Trigonal Zr3Nb3Pt2 from first principles

Zr3Nb3Pt2 was modelled from Nb3Pt (Pm-3n) by replacing 50% of the Nb by Zr in an ordered pattern.

How was it computed?
Structure relaxed by r2SCAN in the program VASP. Also run on that structure: the hybrid HSE06 (VASP). Relaxed separately: PBEsol (VASP) and the machine-learned potential PET-OMAD-S.

Computing times, on virtual CPUs of a shared Intel Xeon server
Method | k-points | One run
r2SCAN (VASP) | 7×7×7 | not given
r2SCAN (GPAW) | 7×7×7 | 3.6 min on 8 CPUs
PBEsol (VASP) | 7×7×7 | not given
SCAN (VASP) | 7×7×7 | not given
r2SCAN-L (VASP) | 7×7×7 | not given
HSE06 (VASP) | 6×6×6 | not given
PET-OMAD-S | n/a | under 1 s on 1 CPU
One run is the wall time to compute the 8-atom cell from scratch, at fixed geometry with those k-points, plus any analysis of its bands, orbitals and charges, which differs between methods. HSE06 (VASP) takes its exact exchange from every second k-point along each axis.

HSE06 tends to make a metal's bands too wide and its moments too large, so a GGA is often nearer to measurement. The density of states is a broadened average over interpolated bands, and can be 20% or more from the value at the Fermi level itself.

Where are the atoms?
{"space_group": "R32 (No. 155, hexagonal axes)", "abc_angstrom": [7.49, 7.49, 9.188], "angles": [90, 90, 120], "sites": [["Nb", "9d", 0, 0.7531, 0], ["Zr", "9e", 0, 0.2521, 0.5], ["Pt", "6c", 0, 0, 0.2501]]}

What is known of its stability?
At 0 K, PET-OMAD-S finds no imaginary vibration in a supercell of 64 atoms.

What does the calculation predict?
Formation energy (eV/atom): r2SCAN gives −0.554, PBEsol gives −0.518, PET-OMAD-S gives −0.508
Volume per atom (Å³): r2SCAN gives 18.60, PBEsol gives 18.13, PET-OMAD-S gives 18.09
Bulk modulus (GPa): PET-OMAD-S gives 161
Density of states within 0.4 eV of E_F (states/eV per atom): r2SCAN gives 0.71, HSE06 gives 0.52, PBEsol gives 0.80

It has no band gap in r2SCAN, and the states at the Fermi level are mainly Nb d and Zr d. It has none in HSE06 either.